Computed properties of Ta3C2N (Ama2)

This crystal was modelled from TaN (P-62m) by replacing 66.7% of the N by C in an ordered pattern.

Method
We optimised the atoms and lattice with plane-wave r2SCAN in VASP, keeping the symmetry. We then ran the hybrid HSE06 (VASP) on the result. For comparison we relaxed it with PBEsol (VASP).

Computing times, on virtual CPUs of a shared Intel Xeon server
Method | k-points | One run
r2SCAN (VASP) | 7×7×5 | not given
r2SCAN (GPAW) | 7×7×5 | 11 min on 8 CPUs
PBEsol (VASP) | 7×7×5 | not given
OFR2 (VASP) | 7×7×5 | not given
rSCAN (VASP) | 7×7×5 | not given
HSE06 (VASP) | 8×8×6 | not given
One run is the wall time to compute the 12-atom cell from scratch, at fixed geometry with those k-points, plus any analysis of its bands, orbitals and charges, which differs between methods. HSE06 (VASP) takes its exact exchange from every second k-point along each axis.

The formation energy's elemental references include diamond-cubic C. HSE06 tends to make a metal's bands too wide and its moments too large, so a GGA is often nearer to measurement. The density of states is a broadened average over interpolated bands, and can be 20% or more from the value at the Fermi level itself.

Structure
The crystal is orthorhombic (Ama2). Its primitive cell in fractional coordinates:
a, b, c = 5.251, 5.311, 5.91 Å; α, β, γ = 90°, 90°, 119.63°
C 0.3947 0.9993 0
C 0.3954 0.0007 0.5
C 0.6075 0.6044 0
C 0.0031 0.3956 0.5
N 0.6059 0.6047 0.5
N 0.0013 0.3953 0
Ta 0.998 0.0065 0
Ta 0.9916 0.9935 0.5
Ta 0.3345 0.6678 0.2504
Ta 0.3345 0.6678 0.7496
Ta 0.6667 0.3322 0.2496
Ta 0.6667 0.3322 0.7504

Stability
At 0 K, the machine-learned potential PET-MAD-S 1.6 finds no imaginary vibration in a supercell of 48 atoms. Its r2SCAN energy of mixing from TaN and TaC in the P-62m structure is −41 meV/atom.

Properties
Property | r2SCAN | HSE06 | PBEsol
Formation energy (eV/atom) | −0.644 | n/a | −0.583
Volume per atom (Å³) | 11.94 | n/a | 11.73
Density of states within 0.4 eV of E_F (states/eV per atom) | 0.40 | 0.31 | 0.45

It has no band gap in r2SCAN, and the states at the Fermi level are mainly Ta d. It has none in HSE06 either.